Relaxed structures: Fe3CoB4

A uniaxial stress strained Fe3CoB4 along [001]. Positive strain is tensile. Indices refer to the conventional cell of the ordered crystal (Pm). The atoms and the rest of the lattice relaxed, so that the only stress is the imposed one.

Fe3CoB4 (Pm), -2% uniaxial strain along [001], spin-polarized, relaxed in PBE (VASP):
{"group": "Pm", "cell": {"a": 3.987, "b": 2.997, "c": 5.262, "beta": 90.46}, "sites": [["B", "1a", 0.1151, 0, 0.0315], ["B", "1a", 0.3824, 0, 0.5371], ["B", "1b", 0.6238, 0.5, 0.4711], ["B", "1b", 0.8787, 0.5, 0.9595], ["Co", "1a", 0.8778, 0, 0.674], ["Fe", "1a", 0.623, 0, 0.1801], ["Fe", "1b", 0.1243, 0.5, 0.3209], ["Fe", "1b", 0.3748, 0.5, 0.8259]]}

Fe3CoB4 (Pm), -1% uniaxial strain along [001], spin-polarized, relaxed in PBE (VASP):
{"group": "Pm", "cell": {"a": 3.979, "b": 2.983, "c": 5.315, "beta": 90.42}, "sites": [["B", "1a", 0.1151, 0, 0.0311], ["B", "1a", 0.3823, 0, 0.5371], ["B", "1b", 0.6239, 0.5, 0.4712], ["B", "1b", 0.8784, 0.5, 0.9598], ["Co", "1a", 0.8786, 0, 0.6743], ["Fe", "1a", 0.6222, 0, 0.1806], ["Fe", "1b", 0.1237, 0.5, 0.3203], ["Fe", "1b", 0.3757, 0.5, 0.8255]]}

Fe3CoB4 (Pm), +1% uniaxial strain along [001], spin-polarized, relaxed in PBE (VASP):
{"group": "Pm", "cell": {"a": 3.962, "b": 2.958, "c": 5.423, "beta": 90.36}, "sites": [["B", "1a", 0.1154, 0, 0.0304], ["B", "1a", 0.3818, 0, 0.5373], ["B", "1b", 0.6241, 0.5, 0.4715], ["B", "1b", 0.8778, 0.5, 0.9603], ["Co", "1a", 0.8801, 0, 0.6746], ["Fe", "1a", 0.6208, 0, 0.1814], ["Fe", "1b", 0.1227, 0.5, 0.3194], ["Fe", "1b", 0.3773, 0.5, 0.8251]]}

Fe3CoB4 (Pm), +2% uniaxial strain along [001], spin-polarized, relaxed in PBE (VASP):
{"group": "Pm", "cell": {"a": 3.955, "b": 2.946, "c": 5.476, "beta": 90.33}, "sites": [["B", "1a", 0.1156, 0, 0.0301], ["B", "1a", 0.3815, 0, 0.5374], ["B", "1b", 0.6243, 0.5, 0.4716], ["B", "1b", 0.8775, 0.5, 0.9605], ["Co", "1a", 0.8807, 0, 0.6746], ["Fe", "1a", 0.6203, 0, 0.1817], ["Fe", "1b", 0.1223, 0.5, 0.3191], ["Fe", "1b", 0.378, 0.5, 0.825]]}

Fe3CoB4 (Pm), +2% uniaxial strain along [001], other dimensions held, spin-polarized, relaxed in PBE (VASP):
{"group": "Pm", "cell": {"a": 3.971, "b": 2.97, "c": 5.476, "beta": 90.4}, "sites": [["B", "1a", 0.1148, 0, 0.0299], ["B", "1a", 0.3821, 0, 0.5374], ["B", "1b", 0.6237, 0.5, 0.472], ["B", "1b", 0.8782, 0.5, 0.9603], ["Co", "1a", 0.8805, 0, 0.6745], ["Fe", "1a", 0.6205, 0, 0.1818], ["Fe", "1b", 0.1225, 0.5, 0.3189], ["Fe", "1b", 0.3777, 0.5, 0.8253]]}
